Relaxed structures: Cd2Sn2GeO8

In Cd2Sn2GeO8, every Cd atom was replaced by Mg or Zn. Each began in the structure of Cd2Sn2GeO8, and the atoms and the lattice relaxed within its symmetry.

Cd2Sn2GeO8 (C2/m), relaxed in PBEsol (VASP):
{"group": "C2/m", "cell": {"a": 13.929, "b": 3.157, "c": 10.257, "beta": 127.63}, "sites": [["Cd", "4i", 0.0514, 0.5, 0.7328], ["Ge", "2a", 0, 0, 0], ["O", "4i", 0.0532, 0.5, 0.9416], ["O", "4i", 0.1254, 0, 0.6815], ["O", "4i", 0.1493, 0, 0.2141], ["O", "4i", 0.1574, 0.5, 0.4631], ["Sn", "4i", 0.2448, 0, 0.6396]]}

Cd2Sn2GeO8 (C2/m), relaxed in TPSS (VASP):
{"group": "C2/m", "cell": {"a": 14.08, "b": 3.175, "c": 10.301, "beta": 127.32}, "sites": [["Cd", "4i", 0.0483, 0.5, 0.7272], ["Ge", "2a", 0, 0, 0], ["O", "4i", 0.0522, 0.5, 0.9398], ["O", "4i", 0.1263, 0, 0.6809], ["O", "4i", 0.1497, 0, 0.215], ["O", "4i", 0.159, 0.5, 0.4646], ["Sn", "4i", 0.2458, 0, 0.6403]]}

Mg2Sn2GeO8 (C2/m), relaxed in r2SCAN (VASP):
{"group": "C2/m", "cell": {"a": 12.984, "b": 3.103, "c": 9.834, "beta": 125.49}, "sites": [["Ge", "2a", 0, 0, 0], ["Mg", "4i", 0.0436, 0.5, 0.7268], ["O", "4i", 0.0505, 0.5, 0.9284], ["O", "4i", 0.1086, 0, 0.6893], ["O", "4i", 0.149, 0.5, 0.4578], ["O", "4i", 0.1586, 0, 0.2125], ["Sn", "4i", 0.234, 0, 0.6389]]}

Mg2Sn2GeO8 (C2/m), relaxed in PBEsol (VASP):
{"group": "C2/m", "cell": {"a": 13.008, "b": 3.11, "c": 9.843, "beta": 125.28}, "sites": [["Ge", "2a", 0, 0, 0], ["Mg", "4i", 0.0429, 0.5, 0.7256], ["O", "4i", 0.0507, 0.5, 0.9283], ["O", "4i", 0.1086, 0, 0.6889], ["O", "4i", 0.1492, 0.5, 0.4581], ["O", "4i", 0.1584, 0, 0.2126], ["Sn", "4i", 0.2344, 0, 0.6391]]}

Mg2Sn2GeO8 (C2/m), relaxed in TPSS (VASP):
{"group": "C2/m", "cell": {"a": 13.059, "b": 3.129, "c": 9.881, "beta": 124.96}, "sites": [["Ge", "2a", 0, 0, 0], ["Mg", "4i", 0.0417, 0.5, 0.7234], ["O", "4i", 0.0504, 0.5, 0.927], ["O", "4i", 0.108, 0, 0.688], ["O", "4i", 0.1498, 0.5, 0.4587], ["O", "4i", 0.1593, 0, 0.2136], ["Sn", "4i", 0.2345, 0, 0.639]]}

Zn2Sn2GeO8 (C2/m), relaxed in r2SCAN (VASP):
{"group": "C2/m", "cell": {"a": 13.008, "b": 3.109, "c": 9.828, "beta": 125.65}, "sites": [["Ge", "2a", 0, 0, 0], ["O", "4i", 0.0496, 0.5, 0.9284], ["O", "4i", 0.1085, 0, 0.6888], ["O", "4i", 0.1501, 0.5, 0.4589], ["O", "4i", 0.1595, 0, 0.2105], ["Sn", "4i", 0.2344, 0, 0.6382], ["Zn", "4i", 0.0472, 0.5, 0.732]]}

Zn2Sn2GeO8 (C2/m), relaxed in PBEsol (VASP):
{"group": "C2/m", "cell": {"a": 13.007, "b": 3.118, "c": 9.814, "beta": 125.46}, "sites": [["Ge", "2a", 0, 0, 0], ["O", "4i", 0.0491, 0.5, 0.9273], ["O", "4i", 0.1075, 0, 0.6883], ["O", "4i", 0.1497, 0.5, 0.4584], ["O", "4i", 0.1604, 0, 0.2098], ["Sn", "4i", 0.2343, 0, 0.6383], ["Zn", "4i", 0.0469, 0.5, 0.731]]}

Zn2Sn2GeO8 (C2/m), relaxed in TPSS (VASP):
{"group": "C2/m", "cell": {"a": 13.089, "b": 3.138, "c": 9.876, "beta": 125.28}, "sites": [["Ge", "2a", 0, 0, 0], ["O", "4i", 0.0495, 0.5, 0.9273], ["O", "4i", 0.1082, 0, 0.6876], ["O", "4i", 0.1506, 0.5, 0.4592], ["O", "4i", 0.1605, 0, 0.2114], ["Sn", "4i", 0.235, 0, 0.6381], ["Zn", "4i", 0.0465, 0.5, 0.7296]]}

Zn2Sn2GeO8 (C2/m), held on the lattice of Cd2Sn2GeO8, relaxed in r2SCAN (VASP):
{"group": "C2/m", "cell": {"a": 13.965, "b": 3.149, "c": 10.286, "beta": 127.94}, "sites": [["Ge", "2a", 0, 0, 0], ["O", "4i", 0.038, 0.5, 0.9192], ["O", "4i", 0.1119, 0, 0.6967], ["O", "4i", 0.1514, 0.5, 0.4668], ["O", "4i", 0.163, 0, 0.2089], ["Sn", "4i", 0.228, 0, 0.6398], ["Zn", "4i", 0.0484, 0.5, 0.7349]]}

Zn2Sn2GeO8 (C2/m), held on the lattice of Cd2Sn2GeO8, relaxed in PBEsol (VASP):
{"group": "C2/m", "cell": {"a": 13.929, "b": 3.156, "c": 10.258, "beta": 127.63}, "sites": [["Ge", "2a", 0, 0, 0], ["O", "4i", 0.0379, 0.5, 0.9182], ["O", "4i", 0.1107, 0, 0.6954], ["O", "4i", 0.1513, 0.5, 0.465], ["O", "4i", 0.1637, 0, 0.2087], ["Sn", "4i", 0.2283, 0, 0.6393], ["Zn", "4i", 0.0475, 0.5, 0.7329]]}

Zn2Sn2GeO8 (C2/m), held on the lattice of Cd2Sn2GeO8, relaxed in TPSS (VASP):
{"group": "C2/m", "cell": {"a": 14.065, "b": 3.175, "c": 10.309, "beta": 127.34}, "sites": [["Ge", "2a", 0, 0, 0], ["O", "4i", 0.038, 0.5, 0.9176], ["O", "4i", 0.1132, 0, 0.6938], ["O", "4i", 0.1535, 0.5, 0.4645], ["O", "4i", 0.1632, 0, 0.2098], ["Sn", "4i", 0.2315, 0, 0.6386], ["Zn", "4i", 0.0501, 0.5, 0.7326]]}
